Relaxed structures: GeBi4Te7

The amount of Se in GeBi4Te7 was varied, by putting it in place of one Te atom (site 3 of 4) in cells of 48 and 12 atoms. In each cell the atoms and the lattice relaxed.

GeBi4Te7 (P-3m1), relaxed in r2SCAN+rVV10:
{"group": "P-3m1", "cell": {"a": 4.359, "c": 24.405}, "sites": [["Bi", "2d", "1/3", "2/3", 0.1524], ["Bi", "2d", "1/3", "2/3", 0.4158], ["Ge", "1a", 0, 0, 0], ["Te", "1b", 0, 0, 0.5], ["Te", "2c", 0, 0, 0.2233], ["Te", "2d", "1/3", "2/3", 0.6551], ["Te", "2d", "1/3", "2/3", 0.9328]]}

Se substituting for Te (site 3 of 4) in GeBi4Te7 (P-3m1), 3.57% Se, relaxed in r2SCAN+rVV10:
{"group": "P3m1", "cell": {"a": 8.697, "c": 24.391}, "sites": [["Bi", "1a", 0, 0, 0.152], ["Bi", "1a", 0, 0, 0.4169], ["Bi", "1c", "2/3", "1/3", 0.5861], ["Bi", "1c", "2/3", "1/3", 0.8448], ["Bi", "3d", 0.0001, 0.5, 0.1522], ["Bi", "3d", 0.0008, 0.5004, 0.417], ["Bi", "3d", 0.1637, 0.3274, 0.5857], ["Bi", "3d", 0.1664, 0.3329, 0.847], ["Ge", "1b", "1/3", "2/3", 0.9987], ["Ge", "3d", 0.3335, 0.1667, 0.9996], ["Se", "1a", 0, 0, 0.6468], ["Te", "1a", 0, 0, 0.9324], ["Te", "1b", "1/3", "2/3", 0.2234], ["Te", "1b", "1/3", "2/3", 0.5032], ["Te", "1b", "1/3", "2/3", 0.7762], ["Te", "1c", "2/3", "1/3", 0.067], ["Te", "1c", "2/3", "1/3", 0.3461], ["Te", "3d", 0.1668, 0.3335, 0.0669], ["Te", "3d", 0.1669, 0.3338, 0.3456], ["Te", "3d", 0.3299, 0.165, 0.7752], ["Te", "3d", 0.3332, 0.1666, 0.2234], ["Te", "3d", 0.3333, 0.1667, 0.501], ["Te", "3d", 0.5001, 0.0002, 0.6565], ["Te", "3d", 0.5006, 0.0011, 0.932]]}

Se substituting for Te (site 3 of 4) in GeBi4Te7 (P-3m1), 3.57% Se, relaxed in rVV10:
{"group": "P3m1", "cell": {"a": 8.899, "c": 24.189}, "sites": [["Bi", "1a", 0, 0, 0.1561], ["Bi", "1a", 0, 0, 0.4151], ["Bi", "1c", "2/3", "1/3", 0.5874], ["Bi", "1c", "2/3", "1/3", 0.8405], ["Bi", "3d", 0.0002, 0.5001, 0.1562], ["Bi", "3d", 0.0009, 0.5005, 0.4154], ["Bi", "3d", 0.1633, 0.3266, 0.5876], ["Bi", "3d", 0.1663, 0.3326, 0.8429], ["Ge", "1b", "1/3", "2/3", 0.9987], ["Ge", "3d", 0.3338, 0.1669, 0.9994], ["Se", "1a", 0, 0, 0.6511], ["Te", "1a", 0, 0, 0.9302], ["Te", "1b", "1/3", "2/3", 0.229], ["Te", "1b", "1/3", "2/3", 0.5037], ["Te", "1b", "1/3", "2/3", 0.7707], ["Te", "1c", "2/3", "1/3", 0.0694], ["Te", "1c", "2/3", "1/3", 0.3429], ["Te", "3d", 0.1669, 0.3338, 0.0692], ["Te", "3d", 0.1669, 0.3339, 0.3423], ["Te", "3d", 0.3292, 0.1646, 0.7694], ["Te", "3d", 0.3332, 0.1666, 0.5009], ["Te", "3d", 0.3332, 0.1666, 0.229], ["Te", "3d", 0.5002, 0.0004, 0.6597], ["Te", "3d", 0.5008, 0.0016, 0.9296]]}

Se substituting for Te (site 3 of 4) in GeBi4Te7 (P-3m1), 14.3% Se, relaxed in r2SCAN+rVV10:
12
Lattice="4.3268 0 0 -2.1634 3.7471 0 0 0 24.0932" pbc="T T T"
Te 2.163 1.249 1.586
Bi 0 2.498 3.662
Te 0 0 5.414
Te 2.163 1.249 8.389
Bi 0 2.498 10.137
Te 0 0 12.227
Bi 2.163 1.249 14.283
Se 0 2.498 15.741
Te 0 0 18.524
Bi 2.163 1.249 20.259
Te 0 2.498 22.375
Ge 0 0 24.009

Se substituting for Te (site 3 of 4) in GeBi4Te7 (P-3m1), 14.3% Se, relaxed in rVV10:
12
Lattice="4.4258 0 0 -2.2129 3.8329 0 0 0 23.9425" pbc="T T T"
Te 2.213 1.278 1.635
Bi 0 2.555 3.731
Te 0 0 5.509
Te 2.213 1.278 8.265
Bi 0 2.555 10.036
Te 0 0 12.156
Bi 2.213 1.278 14.232
Se 0 2.555 15.724
Te 0 0 18.275
Bi 2.213 1.278 20.028
Te 0 2.555 22.183
Ge 0 0 23.852
